Relaxed structures from a DFT study of Fe on W's site in WO3 (P21/c)

They can include metastable forms and reference structures, such as a clean host or a free molecule. Learned potentials proposed many of the starting structures, and made any amorphous part.

A periodic cell (FeO48W15, charge -4), relaxed in r2SCAN:
64
Lattice="0 -10.3897 0 10.5708 0 0.0118 5.0934 -5.1948 7.7434" pbc="T T T"
O 4.083 -6.756 0.013
O 9.159 -6.746 0.017
O 6.563 -3.729 0.012
O 3.915 -1.607 0.019
O 9.314 -1.611 0.026
O 7.747 -10.53 1.613
W 6.573 -9.106 1.644
O 2.455 -5.341 1.613
W 1.288 -3.911 1.642
O 5.095 -10.217 1.659
O 10.377 -5.048 1.671
O 2.477 -10.527 1.801
O 10.415 -10.294 1.788
Fe 1.286 -9.103 1.8
W 6.559 -3.897 1.8
O 7.733 -5.366 1.863
O 5.065 -5.05 1.868
O 2.725 -7.934 2.029
O 10.653 -7.684 2.026
O 8.03 -2.735 2.12
O 5.382 -2.418 2.12
W 3.838 -11.637 2.162
W 9.287 -11.63 2.153
O 8.017 -7.979 2.186
O 5.406 -7.657 2.211
W 3.879 -6.584 2.18
W 9.274 -6.559 2.172
O 2.727 -2.78 2.191
O 10.69 -2.495 2.217
O 6.528 -9.469 3.836
O 11.814 -9.258 3.808
O 11.81 -4.288 3.843
O 3.932 -11.36 3.933
O 9.104 -11.361 3.914
O 3.738 -6.255 3.937
O 9.31 -6.248 3.936
O 6.527 -4.074 3.977
O 10.165 -13.254 5.525
O 12.836 -12.764 5.503
W 6.46 -8.994 5.527
O 4.879 -8.065 5.523
O 7.562 -7.563 5.498
W 11.735 -3.804 5.534
W 11.737 -9.054 5.55
O 10.155 -8.075 5.643
O 4.833 -13.225 5.658
O 7.562 -12.701 5.696
O 12.812 -7.572 5.696
W 6.442 -14.217 5.808
O 10.675 -10.662 5.917
W 9.089 -11.615 6.027
W 14.451 -11.62 6.029
O 13.26 -10.189 5.968
W 9.173 -6.427 6.036
W 14.38 -6.429 6.033
O 5.355 -5.482 5.96
O 8.036 -5.015 5.988
O 5.394 -10.609 6.084
O 8.001 -10.132 6.079
O 10.697 -5.431 6.1
O 13.27 -4.969 6.08
O 6.405 -14.141 7.655
O 11.676 -13.892 7.665
O 6.389 -8.702 7.663

A periodic cell (FeO48W15, charge -4, atomic moments summing to 1.9 μB), relaxed in r2SCAN:
64
Lattice="0 -10.3897 0 10.5708 0 0.0118 5.0934 -5.1948 7.7434" pbc="T T T"
O 4.106 -6.759 0.042
O 9.134 -6.742 0.029
O 6.566 -3.703 0.007
O 3.927 -1.626 0.032
O 9.32 -1.625 0.048
O 7.745 -10.529 1.624
O 2.439 -5.35 1.613
O 2.461 -10.553 1.744
O 5.085 -10.206 1.662
Fe 1.279 -9.1 1.744
W 6.571 -9.107 1.659
O 10.351 -5.017 1.67
W 1.285 -3.912 1.656
O 10.404 -10.262 1.781
W 6.549 -3.884 1.774
O 7.714 -5.347 1.857
O 5.05 -5.031 1.856
O 2.729 -7.948 2.029
O 10.663 -7.645 2.003
O 8.046 -2.723 2.126
O 5.397 -2.4 2.126
W 3.828 -11.636 2.159
W 9.283 -11.634 2.176
O 8.018 -7.967 2.192
O 5.413 -7.641 2.233
W 3.887 -6.575 2.18
W 9.265 -6.547 2.171
O 2.744 -2.792 2.197
O 10.705 -2.468 2.24
O 6.529 -9.483 3.83
O 11.818 -9.291 3.771
O 11.809 -4.3 3.836
O 3.904 -11.347 3.914
O 9.103 -11.346 3.918
O 3.735 -6.241 3.915
O 9.296 -6.234 3.921
O 6.523 -4.074 3.975
O 10.213 -13.209 5.535
O 12.863 -12.781 5.519
W 6.461 -9.065 5.537
W 11.737 -9.106 5.516
O 4.925 -8.017 5.527
O 7.594 -7.59 5.518
W 11.743 -3.874 5.542
O 10.216 -8.025 5.622
O 4.899 -13.166 5.657
O 7.593 -12.734 5.716
O 12.837 -7.577 5.674
W 6.441 -3.89 5.779
O 10.665 -10.621 5.916
W 9.085 -11.671 6.048
W 14.399 -11.666 6.035
O 13.264 -10.163 5.963
W 9.131 -6.48 6.042
O 5.32 -5.446 5.96
O 8.027 -5.016 5.989
O 5.355 -10.577 6.068
O 7.999 -10.154 6.086
W 14.359 -6.493 6.056
O 10.659 -5.4 6.082
O 13.265 -4.98 6.088
O 6.396 -14.129 7.686
O 11.681 -13.891 7.688
O 6.391 -8.698 7.684

A periodic cell (FeO48W15, charge -2, atomic moments summing to 1.9 μB), relaxed in r2SCAN:
64
Lattice="0 -10.3897 0 10.5708 0 0.0118 5.0934 -5.1948 7.7434" pbc="T T T"
O 4.067 -6.777 0.03
O 9.166 -6.777 0.033
O 3.926 -1.637 0.022
O 9.296 -1.629 0.028
O 1.303 -8.866 0.063
O 7.763 -10.511 1.639
W 6.556 -9.126 1.649
O 2.467 -5.339 1.634
W 1.274 -3.936 1.647
O 5.09 -10.228 1.667
Fe 1.283 -9.1 1.73
O 10.369 -5.056 1.668
W 6.554 -3.883 1.682
O 2.466 -10.537 1.761
O 10.413 -10.286 1.775
O 7.74 -5.318 1.788
O 5.083 -5.035 1.786
O 2.735 -7.935 2.097
O 10.651 -7.672 2.101
O 8.015 -2.706 2.113
O 5.381 -2.415 2.112
W 3.826 -11.665 2.183
W 9.284 -11.646 2.182
O 7.994 -7.943 2.209
O 5.413 -7.643 2.209
W 3.9 -6.573 2.193
W 9.243 -6.562 2.199
O 2.724 -2.783 2.205
O 10.685 -2.497 2.221
O 6.514 -9.47 3.841
O 11.812 -9.33 3.787
O 3.921 -11.375 3.932
O 9.12 -11.374 3.93
O 3.824 -6.196 3.929
O 9.244 -6.188 3.936
O 11.797 -4.291 3.851
O 6.517 -4.128 3.925
O 10.172 -13.244 5.538
O 12.859 -12.789 5.515
W 6.456 -9.005 5.532
W 11.749 -9.019 5.509
O 4.892 -8.045 5.531
O 7.576 -7.588 5.511
W 11.737 -3.814 5.539
O 10.17 -8.053 5.58
O 12.846 -7.576 5.601
W 6.463 -3.825 5.647
O 4.885 -13.235 5.672
O 7.566 -12.767 5.693
O 10.674 -10.632 5.961
O 13.25 -10.198 5.984
O 5.37 -5.444 6.03
O 7.984 -5.022 6.039
W 9.138 -11.604 6.054
W 14.426 -11.614 6.062
O 5.367 -10.611 6.09
O 7.982 -10.185 6.074
W 9.158 -6.436 6.058
W 14.408 -6.421 6.059
O 10.666 -5.427 6.104
O 13.26 -4.998 6.082
O 11.679 -13.911 7.677
O 11.661 -8.84 7.673
O 6.392 -8.725 7.673

A periodic cell (FeO48W15, charge -2, atomic moments summing to 3.8 μB), relaxed in r2SCAN:
64
Lattice="0 -10.3897 0 10.5708 0 0.0118 5.0934 -5.1948 7.7434" pbc="T T T"
O 4.067 -6.764 0.036
O 4.002 -1.682 0.019
O 9.297 -1.63 0.02
O 1.265 -8.822 0.053
O 9.211 -6.755 0.053
O 2.398 -5.411 1.644
W 6.515 -3.886 1.649
O 2.463 -10.682 1.699
O 7.722 -10.549 1.655
O 5.056 -10.196 1.696
O 10.294 -10.189 1.731
Fe 1.244 -9.152 1.707
W 6.552 -9.173 1.659
O 7.69 -5.306 1.732
O 10.301 -4.943 1.712
W 1.273 -3.981 1.655
O 5.029 -4.98 1.76
O 2.8 -7.996 2.098
O 8.085 -2.736 2.091
O 5.466 -2.366 2.147
W 3.822 -11.725 2.191
W 9.303 -11.707 2.183
O 8.044 -7.967 2.195
O 5.467 -7.59 2.208
O 10.705 -7.493 2.2
W 3.921 -6.611 2.191
W 9.202 -6.552 2.234
O 2.818 -2.879 2.208
O 10.793 -2.384 2.211
O 6.521 -9.437 3.836
O 11.818 -9.368 3.762
O 11.8 -4.253 3.849
O 3.893 -11.395 3.939
O 9.122 -11.401 3.927
O 3.828 -6.2 3.92
O 6.54 -4.144 3.93
O 9.13 -6.136 3.963
W 6.447 -8.998 5.538
W 11.748 -9.022 5.479
O 4.89 -8.044 5.535
O 10.18 -8.034 5.521
O 7.573 -7.588 5.549
W 11.731 -3.806 5.549
O 10.175 -13.237 5.551
O 12.862 -12.789 5.559
O 12.853 -7.586 5.573
O 4.893 -13.229 5.661
O 7.574 -12.772 5.693
W 6.469 -3.834 5.652
O 10.667 -10.623 5.951
O 13.247 -10.2 5.994
O 5.363 -5.443 6.022
W 9.13 -11.596 6.056
W 14.433 -11.615 6.073
O 5.372 -10.606 6.066
O 7.981 -10.185 6.064
W 9.157 -6.435 6.066
W 14.402 -6.413 6.056
O 10.662 -5.422 6.075
O 7.97 -5.026 6.112
O 13.251 -5.005 6.077
O 11.634 -8.808 7.647
O 11.674 -13.944 7.684
O 6.403 -8.759 7.68

A periodic cell (FeO48W15, atomic moments summing to 3.6 μB), relaxed in r2SCAN:
64
Lattice="0 -10.3897 0 10.5708 0 0.0118 5.0934 -5.1948 7.7434" pbc="T T T"
O 3.996 -6.803 0.047
O 3.95 -1.619 0.038
O 9.277 -1.596 0.049
O 1.329 -8.853 0.112
O 9.227 -6.793 0.065
W 1.241 -3.938 1.647
O 2.432 -10.523 1.698
O 7.799 -10.472 1.658
O 5.077 -10.209 1.659
O 10.444 -10.197 1.73
W 6.532 -9.105 1.654
O 2.449 -5.334 1.667
O 7.741 -5.326 1.739
O 5.039 -5.024 1.716
O 10.346 -5.02 1.676
W 6.524 -4.002 1.653
Fe 1.286 -9.182 1.798
W 3.93 -11.749 2.196
W 9.18 -11.743 2.193
O 2.731 -7.993 2.152
O 8.031 -7.934 2.209
O 10.735 -7.655 2.159
O 5.421 -7.603 2.179
W 3.851 -6.601 2.192
W 9.276 -6.609 2.214
O 2.742 -2.745 2.191
O 8.031 -2.727 2.165
O 5.435 -2.39 2.153
O 10.721 -2.395 2.182
O 6.499 -9.434 3.82
O 11.805 -9.404 3.805
O 6.498 -4.18 3.844
O 11.78 -4.234 3.827
O 3.917 -11.378 3.918
O 9.135 -11.364 3.914
O 3.824 -6.199 3.911
O 9.232 -6.179 3.928
O 10.181 -13.214 5.545
O 12.885 -12.798 5.533
W 6.448 -8.99 5.518
W 11.749 -9.022 5.519
O 4.899 -8.021 5.546
O 7.594 -7.596 5.522
W 11.73 -3.794 5.526
O 7.575 -12.802 5.631
O 10.191 -8.028 5.58
O 12.867 -7.601 5.582
W 6.469 -3.849 5.556
O 4.919 -13.235 5.673
O 10.643 -10.613 6.01
O 13.238 -10.221 6.02
O 5.353 -5.419 6.032
W 9.122 -11.598 6.079
W 14.43 -11.613 6.092
O 5.355 -10.595 6.067
O 7.953 -10.206 6.061
W 9.155 -6.427 6.067
W 14.401 -6.407 6.075
O 10.643 -5.397 6.084
O 7.954 -5.024 6.057
O 13.234 -5.014 6.065
O 11.681 -13.911 7.686
O 11.672 -8.82 7.679
O 6.397 -8.736 7.681

A periodic cell (FeO48W15, charge +2, atomic moments summing to 2 μB), relaxed in r2SCAN:
64
Lattice="0 -10.3897 0 10.5708 0 0.0118 5.0934 -5.1948 7.7434" pbc="T T T"
O 9.356 -6.849 0.022
O 4.038 -1.588 0.048
O 3.8 -6.824 0.079
O 9.212 -1.496 0.06
O 1.961 -9.465 0.519
O 2.203 -10.381 1.375
O 7.723 -5.415 1.532
O 5.035 -4.997 1.607
W 6.539 -4.065 1.62
O 4.982 -10.187 1.664
W 6.462 -9.055 1.669
O 10.289 -4.936 1.702
W 1.176 -3.848 1.653
O 7.69 -10.521 1.753
O 10.261 -9.957 1.841
O 2.401 -5.3 1.771
O 8.074 -7.959 2.149
O 5.394 -7.562 2.089
O 2.775 -2.666 2.065
O 10.735 -2.266 2.082
W 4.103 -11.833 2.177
W 9.085 -11.73 2.224
O 10.812 -7.48 2.159
W 3.747 -6.566 2.224
W 9.21 -6.546 2.173
O 8.08 -2.814 2.186
Fe 11.605 -9.047 2.252
O 5.552 -2.44 2.314
O 2.692 -7.986 2.405
O 6.563 -4.403 3.694
O 6.441 -9.326 3.8
O 11.742 -4.078 3.801
O 3.853 -11.359 3.854
O 9.137 -11.394 3.945
O 11.726 -9.57 3.934
O 9.147 -6.178 3.883
O 3.928 -6.112 3.917
W 6.601 -3.985 5.38
W 6.421 -8.955 5.518
O 12.886 -7.605 5.538
W 11.698 -3.75 5.524
O 4.979 -13.269 5.568
O 10.157 -13.173 5.618
O 7.544 -12.86 5.557
O 12.883 -12.766 5.578
O 10.212 -8.033 5.58
O 4.891 -7.947 5.597
O 7.602 -7.59 5.563
W 11.901 -9.092 5.697
W 3.979 -11.781 6.026
O 5.32 -10.583 5.983
O 7.875 -10.222 6.01
W 9.257 -6.549 6.04
O 10.64 -5.389 5.997
O 7.967 -5.052 5.961
O 13.212 -4.987 5.99
W 9.077 -11.578 6.122
O 13.24 -10.243 6.062
W 14.412 -6.336 6.089
O 5.371 -5.324 6.131
O 10.568 -10.577 6.187
O 11.674 -13.964 7.691
O 6.372 -8.777 7.669
O 11.694 -8.687 7.677

A periodic cell (FeO48W15, charge -3, atomic moments summing to 1 μB), relaxed in r2SCAN:
64
Lattice="0 -10.3897 0 10.5708 0 0.0118 5.0934 -5.1948 7.7434" pbc="T T T"
O 4.096 -6.755 0.032
O 9.147 -6.742 0.019
O 3.931 -1.626 0.02
O 9.316 -1.614 0.034
O 7.752 -10.527 1.625
W 6.571 -9.116 1.65
O 2.446 -5.348 1.617
W 1.285 -3.92 1.647
O 5.093 -10.221 1.667
Fe 1.28 -9.11 1.745
O 10.358 -5.032 1.675
O 2.471 -10.552 1.752
O 10.41 -10.275 1.79
W 6.551 -3.894 1.763
O 7.724 -5.348 1.856
O 5.059 -5.045 1.86
O 2.72 -7.945 2.031
O 10.656 -7.661 2.005
O 8.036 -2.722 2.121
O 5.39 -2.418 2.118
W 3.831 -11.647 2.163
W 9.283 -11.644 2.179
O 8.011 -7.964 2.19
O 5.404 -7.653 2.221
W 3.886 -6.582 2.186
W 9.266 -6.556 2.177
O 2.736 -2.792 2.194
O 10.696 -2.482 2.229
O 6.526 -9.47 3.84
O 11.822 -9.285 3.79
O 11.804 -4.288 3.848
O 3.92 -11.359 3.922
O 9.107 -11.355 3.924
O 3.741 -6.249 3.926
O 9.306 -6.242 3.932
O 6.523 -4.074 3.987
O 10.165 -13.247 5.532
O 12.84 -12.771 5.508
W 6.453 -8.994 5.53
W 11.749 -9.047 5.526
O 4.88 -8.057 5.523
O 7.57 -7.577 5.505
W 11.733 -3.804 5.536
O 10.166 -8.076 5.622
O 4.844 -13.22 5.654
O 7.574 -12.722 5.711
O 12.822 -7.574 5.673
W 6.459 -14.206 5.776
O 10.681 -10.65 5.928
W 9.111 -11.604 6.049
W 14.447 -11.623 6.037
O 13.257 -10.189 5.959
W 9.176 -6.436 6.044
O 5.354 -5.474 5.965
O 8.024 -5.028 5.993
O 5.385 -10.609 6.085
O 7.997 -10.153 6.088
W 14.388 -6.423 6.054
O 10.69 -5.431 6.103
O 13.268 -4.978 6.087
O 6.389 -14.123 7.68
O 11.675 -13.899 7.675
O 11.657 -8.908 7.737
O 6.386 -8.707 7.671

A periodic cell (FeO48W15, charge -3, atomic moments summing to 2.9 μB), relaxed in r2SCAN:
64
Lattice="0 -10.3897 0 10.5708 0 0.0118 5.0934 -5.1948 7.7434" pbc="T T T"
O 9.269 -6.863 0.02
O 3.988 -6.837 0.021
O 6.555 -3.626 0.048
O 3.95 -1.629 0.026
O 9.325 -1.612 0.033
O 7.752 -10.527 1.628
W 6.574 -9.121 1.65
O 2.453 -5.345 1.619
W 1.289 -3.921 1.648
O 2.456 -10.548 1.675
O 10.405 -10.265 1.743
O 5.09 -10.22 1.675
Fe 1.274 -9.105 1.704
O 10.377 -5.05 1.676
O 7.758 -5.351 1.754
O 5.064 -5.067 1.801
W 6.545 -3.904 1.818
O 2.714 -7.965 2.09
O 10.668 -7.68 2.131
W 3.826 -11.634 2.183
W 9.289 -11.643 2.188
O 8.007 -7.959 2.191
O 5.399 -7.653 2.208
W 3.88 -6.593 2.186
W 9.259 -6.553 2.192
O 2.726 -2.774 2.199
O 8.038 -2.702 2.168
O 10.694 -2.483 2.228
O 5.357 -2.415 2.174
O 6.534 -9.459 3.835
O 11.816 -4.275 3.845
O 3.843 -11.277 3.919
O 9.173 -11.301 3.927
O 3.756 -6.229 3.917
O 9.252 -6.199 3.925
O 6.55 -4.158 3.879
O 11.85 -9.445 3.956
O 4.854 -13.195 5.48
O 10.179 -13.233 5.521
O 12.848 -12.765 5.526
O 7.594 -12.725 5.548
W 6.448 -8.99 5.527
O 4.887 -8.052 5.517
O 7.576 -7.581 5.518
W 11.732 -3.796 5.535
W 11.748 -9.065 5.64
O 10.175 -8.05 5.611
W 6.452 -14.193 5.7
O 12.844 -7.582 5.682
O 5.348 -5.456 5.937
O 8.007 -5.028 5.992
W 9.085 -11.612 6.054
W 14.457 -11.637 6.057
O 5.39 -10.614 6.067
O 10.651 -10.645 6.071
O 7.981 -10.163 6.096
O 13.267 -10.214 6.122
W 9.171 -6.434 6.057
W 14.38 -6.417 6.056
O 10.681 -5.418 6.087
O 13.265 -4.974 6.092
O 6.37 -14.002 7.523
O 11.672 -13.908 7.674
O 6.383 -8.714 7.671

A periodic cell (FeO48W15, charge -3, atomic moments summing to 4.9 μB), relaxed in r2SCAN:
64
Lattice="0 -10.3897 0 10.5708 0 0.0118 5.0934 -5.1948 7.7434" pbc="T T T"
O 4.001 -6.823 0.035
O 9.264 -6.822 0.032
O 3.995 -1.653 0.023
O 9.287 -1.651 0.025
O 2.417 -10.688 1.646
Fe 1.238 -9.158 1.617
O 2.405 -5.414 1.642
O 7.663 -10.585 1.662
O 5.02 -10.163 1.708
O 10.212 -10.204 1.69
W 6.561 -9.164 1.664
O 7.713 -5.337 1.727
O 5.031 -4.984 1.744
O 10.322 -4.967 1.712
W 1.296 -3.972 1.663
W 6.527 -3.904 1.743
W 3.816 -11.68 2.185
W 9.31 -11.697 2.204
O 2.834 -8.008 2.157
O 8.062 -7.999 2.173
O 5.491 -7.572 2.217
O 10.723 -7.538 2.17
W 3.926 -6.619 2.205
W 9.231 -6.566 2.206
O 2.796 -2.86 2.206
O 8.063 -2.728 2.174
O 5.411 -2.364 2.175
O 10.775 -2.406 2.224
O 6.528 -9.436 3.839
O 3.832 -11.313 3.925
O 9.185 -11.333 3.945
O 11.816 -9.46 3.894
O 3.825 -6.179 3.927
O 9.167 -6.182 3.938
O 11.813 -4.261 3.852
O 6.528 -4.163 3.901
O 4.855 -13.198 5.514
O 10.18 -13.235 5.544
O 7.6 -12.731 5.547
W 6.444 -8.993 5.542
O 4.892 -8.046 5.532
O 12.843 -12.767 5.553
W 11.761 -9.042 5.572
O 10.179 -8.046 5.568
O 7.572 -7.585 5.55
O 12.856 -7.58 5.589
W 11.731 -3.8 5.55
W 6.469 -14.172 5.68
O 5.357 -5.447 5.997
O 7.999 -5.026 6.027
W 9.111 -11.596 6.065
W 14.452 -11.635 6.059
O 5.385 -10.61 6.057
O 10.658 -10.631 6.072
O 7.982 -10.171 6.088
O 13.264 -10.204 6.089
W 9.168 -6.438 6.059
W 14.396 -6.403 6.064
O 10.678 -5.424 6.066
O 13.259 -4.982 6.096
O 6.387 -13.966 7.552
O 11.668 -13.942 7.685
O 6.402 -8.751 7.686
O 11.664 -8.772 7.737

A periodic cell (FeO48W15, charge -1, atomic moments summing to 2.8 μB), relaxed in r2SCAN:
64
Lattice="0 -10.3897 0 10.5708 0 0.0118 5.0934 -5.1948 7.7434" pbc="T T T"
O 4.037 -6.789 0.045
O 9.196 -6.774 0.05
O 3.94 -1.64 0.024
O 9.297 -1.609 0.036
O 1.312 -8.858 0.103
O 7.779 -10.491 1.649
O 5.076 -10.211 1.646
W 6.541 -9.149 1.647
O 2.442 -5.361 1.643
W 1.261 -3.965 1.642
O 10.396 -10.196 1.747
Fe 1.242 -9.166 1.747
O 10.344 -5.006 1.671
W 6.502 -3.93 1.672
O 2.434 -10.553 1.756
O 7.739 -5.298 1.776
O 5.047 -5.02 1.754
O 2.733 -7.99 2.125
O 10.712 -7.633 2.126
O 8.059 -2.707 2.13
O 5.426 -2.374 2.124
W 3.834 -11.707 2.18
W 9.254 -11.722 2.194
O 8.024 -7.936 2.216
O 5.428 -7.615 2.205
W 3.878 -6.622 2.194
W 9.235 -6.587 2.21
O 2.769 -2.8 2.203
O 10.754 -2.401 2.201
O 6.503 -9.453 3.825
O 11.801 -9.363 3.797
O 11.786 -4.256 3.836
O 3.927 -11.386 3.92
O 9.122 -11.38 3.927
O 3.815 -6.204 3.915
O 9.234 -6.172 3.933
O 6.514 -4.141 3.884
O 10.177 -13.227 5.542
O 12.875 -12.794 5.523
W 6.446 -8.992 5.521
W 11.76 -9.03 5.511
O 4.896 -8.031 5.533
O 7.586 -7.594 5.508
W 11.728 -3.797 5.532
O 10.183 -8.037 5.582
O 12.858 -7.588 5.598
W 6.481 -3.848 5.605
O 4.91 -13.233 5.68
O 7.572 -12.786 5.675
O 10.656 -10.623 5.983
O 13.246 -10.213 5.991
O 5.361 -5.429 6.02
W 9.124 -11.594 6.072
W 14.441 -11.624 6.075
O 5.363 -10.599 6.077
O 7.969 -10.193 6.071
W 9.167 -6.443 6.061
W 14.399 -6.404 6.067
O 10.653 -5.409 6.095
O 7.963 -5.029 6.051
O 13.244 -5.003 6.077
O 11.684 -13.91 7.682
O 11.657 -8.834 7.68
O 6.405 -8.734 7.675

A periodic cell (FeO48W15, charge +1, atomic moments summing to 1 μB), relaxed in r2SCAN:
64
Lattice="0 -10.3897 0 10.5708 0 0.0118 5.0934 -5.1948 7.7434" pbc="T T T"
O 9.345 -6.854 0.035
O 4.015 -1.571 0.035
O 3.817 -6.819 0.072
O 9.211 -1.515 0.055
O 2.122 -9.487 0.526
O 2.274 -10.442 1.411
O 7.725 -5.413 1.549
O 5.035 -4.999 1.615
W 6.557 -4.074 1.605
O 7.678 -10.522 1.739
O 5 -10.174 1.664
W 6.467 -9.019 1.669
O 10.3 -4.956 1.705
W 1.163 -3.83 1.657
O 10.296 -10.044 1.772
O 2.397 -5.298 1.758
O 5.385 -7.555 2.103
O 2.772 -2.68 2.075
O 10.724 -2.291 2.107
W 4.091 -11.818 2.159
W 9.079 -11.69 2.216
Fe 11.671 -9.149 2.157
O 8.057 -7.961 2.159
W 3.73 -6.551 2.221
W 9.271 -6.586 2.2
O 8.079 -2.794 2.176
O 10.75 -7.561 2.255
O 5.539 -2.42 2.268
O 2.691 -7.98 2.38
O 6.54 -4.359 3.698
O 6.439 -9.337 3.808
O 11.746 -4.101 3.81
O 3.868 -11.361 3.85
O 9.12 -11.375 3.944
O 11.692 -9.488 3.938
O 9.132 -6.161 3.908
O 3.903 -6.107 3.924
W 6.583 -3.971 5.389
W 6.416 -8.954 5.52
O 12.888 -7.602 5.542
W 11.696 -3.748 5.526
O 4.963 -13.262 5.586
O 10.151 -13.173 5.601
O 7.527 -12.839 5.58
O 12.879 -12.765 5.568
O 4.885 -7.952 5.591
O 10.198 -8.027 5.609
O 7.587 -7.583 5.561
W 11.892 -9.101 5.659
O 5.333 -10.587 6.006
O 7.888 -10.203 6.026
W 9.251 -6.542 6.022
O 10.636 -5.379 6.007
O 7.95 -5.036 5.95
O 13.202 -4.983 6.014
W 14.537 -11.76 6.056
W 9.075 -11.574 6.114
O 13.259 -10.245 6.055
W 14.394 -6.344 6.086
O 5.357 -5.326 6.121
O 10.578 -10.588 6.166
O 11.668 -13.93 7.689
O 6.36 -8.758 7.673
O 11.695 -8.695 7.667

A periodic cell (FeO48W15, charge +1, atomic moments summing to 4.7 μB), relaxed in r2SCAN:
64
Lattice="0 -10.3897 0 10.5708 0 0.0118 5.0934 -5.1948 7.7434" pbc="T T T"
O 9.329 -6.852 0.041
O 4.033 -1.613 0.028
O 9.242 -1.498 0.046
O 3.829 -6.818 0.06
O 2.211 -9.777 0.686
O 7.723 -5.36 1.516
O 5.027 -4.98 1.62
W 6.526 -4.012 1.597
O 2.326 -10.673 1.652
O 7.697 -10.496 1.736
O 4.995 -10.199 1.671
W 6.444 -9.053 1.665
O 2.382 -5.313 1.727
O 10.274 -4.91 1.689
W 1.157 -3.837 1.653
O 10.279 -9.983 1.762
O 5.362 -7.571 2.099
O 2.822 -2.768 2.129
O 10.765 -2.262 2.11
W 4.049 -11.831 2.198
W 9.119 -11.672 2.204
Fe 11.617 -9.029 2.168
O 8.015 -7.922 2.166
O 10.734 -7.448 2.203
W 3.733 -6.547 2.194
W 9.178 -6.528 2.192
O 8.101 -2.761 2.153
O 2.652 -7.968 2.329
O 5.56 -2.401 2.263
O 6.564 -4.344 3.685
O 6.439 -9.35 3.804
O 11.743 -4.115 3.804
O 3.876 -11.377 3.892
O 9.145 -11.358 3.932
O 11.776 -9.593 3.944
O 3.883 -6.113 3.898
O 9.1 -6.12 3.9
W 6.585 -3.956 5.376
W 6.411 -8.958 5.519
O 10.22 -8.012 5.545
O 7.592 -7.587 5.55
O 12.896 -7.603 5.524
W 11.693 -3.752 5.522
O 4.976 -13.253 5.6
O 10.161 -13.162 5.58
O 7.551 -12.835 5.556
O 12.883 -12.772 5.567
W 11.894 -9.102 5.644
O 4.885 -7.955 5.572
O 5.329 -10.576 6.019
O 7.888 -10.204 6.019
W 9.239 -6.543 6.031
O 10.621 -5.371 6.004
O 7.935 -5.038 5.955
O 13.201 -4.987 6.01
W 14.528 -11.752 6.067
W 9.079 -11.569 6.103
O 13.253 -10.244 6.107
W 14.396 -6.343 6.07
O 5.354 -5.329 6.07
O 10.576 -10.571 6.171
O 11.651 -13.95 7.684
O 6.371 -8.739 7.67
O 11.664 -8.656 7.66

A periodic cell (FeO48W15, charge -5, atomic moments summing to 1 μB), relaxed in r2SCAN:
64
Lattice="0 -10.3897 0 10.5708 0 0.0118 5.0934 -5.1948 7.7434" pbc="T T T"
O 4.103 -6.753 0.025
O 9.141 -6.748 0.026
O 6.566 -3.726 0.033
O 3.903 -1.606 0.03
O 9.323 -1.615 0.038
O 7.737 -10.534 1.61
O 2.445 -5.344 1.609
O 5.083 -10.2 1.654
W 6.572 -9.101 1.653
O 10.364 -5.031 1.663
W 1.287 -3.905 1.65
O 2.466 -10.529 1.793
O 10.407 -10.277 1.782
Fe 1.287 -9.092 1.793
W 6.558 -3.889 1.818
O 7.721 -5.369 1.871
O 5.052 -5.032 1.877
O 2.737 -7.937 2.016
O 10.663 -7.665 2.015
O 8.045 -2.736 2.124
O 5.389 -2.394 2.124
W 3.834 -11.63 2.159
W 9.288 -11.621 2.151
O 8.027 -7.985 2.189
O 5.417 -7.643 2.226
W 3.882 -6.577 2.175
W 9.271 -6.551 2.166
O 2.737 -2.783 2.194
O 10.702 -2.479 2.228
O 6.528 -9.487 3.825
O 11.817 -9.257 3.794
O 11.812 -4.301 3.833
O 3.917 -11.349 3.925
O 9.1 -11.35 3.907
O 3.721 -6.255 3.927
O 9.306 -6.246 3.925
O 6.527 -4.062 3.961
O 10.206 -13.219 5.527
O 12.856 -12.773 5.512
W 6.461 -9.066 5.533
W 11.733 -9.105 5.542
O 4.918 -8.028 5.522
O 7.582 -7.579 5.509
W 11.74 -3.874 5.539
O 4.888 -13.172 5.663
O 7.584 -12.712 5.703
O 10.203 -8.03 5.653
O 12.823 -7.572 5.705
W 6.433 -14.285 5.814
O 10.669 -10.635 5.906
O 5.324 -5.458 5.943
W 9.074 -11.671 6.027
W 14.401 -11.666 6.026
O 13.27 -10.16 5.973
W 9.126 -6.476 6.033
W 14.357 -6.49 6.032
O 8.038 -5.004 5.976
O 5.365 -10.582 6.069
O 8.005 -10.135 6.078
O 10.664 -5.403 6.08
O 13.269 -4.968 6.082
O 6.406 -14.153 7.653
O 11.68 -13.883 7.678
O 6.393 -8.694 7.675
